Computed properties of ZrTi3Ta6Si8 (P1)

This crystal was built from Hf2Ta3Si4 (P21/c) by replacing Hf by Ti, then replacing 25% of the Ti by Zr in an ordered pattern.

Method
The DFT code relaxed the cell in r2SCAN, with the DFT code's soft PAW datasets, plane waves to 500 eV, Gaussian smearing of 0.1 eV. A copy was also relaxed with the hybrid HSE06 and the machine-learned potential MACE-MPA-0.

Computing times, on virtual CPUs of a shared AMD EPYC server
Method | k-points | One run
r2SCAN | 5×5×5 | 3.4 min on 2 CPUs
r2SCAN+SOC | 5×5×5 | 7.6 min on 4 CPUs
HSE06 | 5×5×5 | 3.6 min on 16 CPUs
HSE12s | 5×5×5 | 3.9 min on 16 CPUs
MACE-MPA-0 | n/a | under 1 s on 1 CPU
One run is the wall time to compute the 18-atom cell from scratch, at fixed geometry with those k-points, plus any analysis of its bands, orbitals and charges, which differs between methods.

HSE06 tends to make a metal's bands too wide and its moments too large, so a GGA is often nearer to measurement. The density of states is a broadened average over interpolated bands, and can be 20% or more from the value at the Fermi level itself.

Properties
Property | r2SCAN | HSE06 | MACE-MPA-0
Formation energy (eV/atom) | −0.734 | −0.786 | −0.686
Volume per atom (Å³) | 15.82 | 15.73 | 16.10
Bulk modulus (GPa) | n/a | n/a | 190
Density of states within 0.4 eV of E_F (states/eV per atom) | 0.39 | 0.31 | n/a

It has no band gap in r2SCAN, and the states at the Fermi level are mainly Ta d and Ti d. It has none in HSE06 or HSE12s either.

Stability
At 0 K, MACE-MPA-0 finds no imaginary vibration at the zone centre.

Structure
The crystal is triclinic (P1). Its primitive cell in POSCAR format:
ZrTi3Ta6Si8
1.0
6.7645 0.0001 0.0098
0.0001 6.7757 0.0078
-2.1836 0.007 6.2114
Si Zr Ti Ta
8 1 3 6
Direct
0.0149 0.6273 0.1322
0.9775 0.3712 0.8687
0.9807 0.1288 0.3693
0.0149 0.875 0.6276
0.4272 0.0329 0.1527
0.5776 0.9756 0.8517
0.5784 0.5262 0.3536
0.4282 0.4651 0.6426
0.3165 0.6688 0.9397
0.688 0.3279 0.0592
0.687 0.1697 0.557
0.3137 0.8289 0.4422
0.9999 0.4996 0.5001
0.9994 0.0007 0.0006
0.2482 0.18 0.7563
0.7506 0.8212 0.2462
0.7496 0.6814 0.7448
0.2478 0.3198 0.2552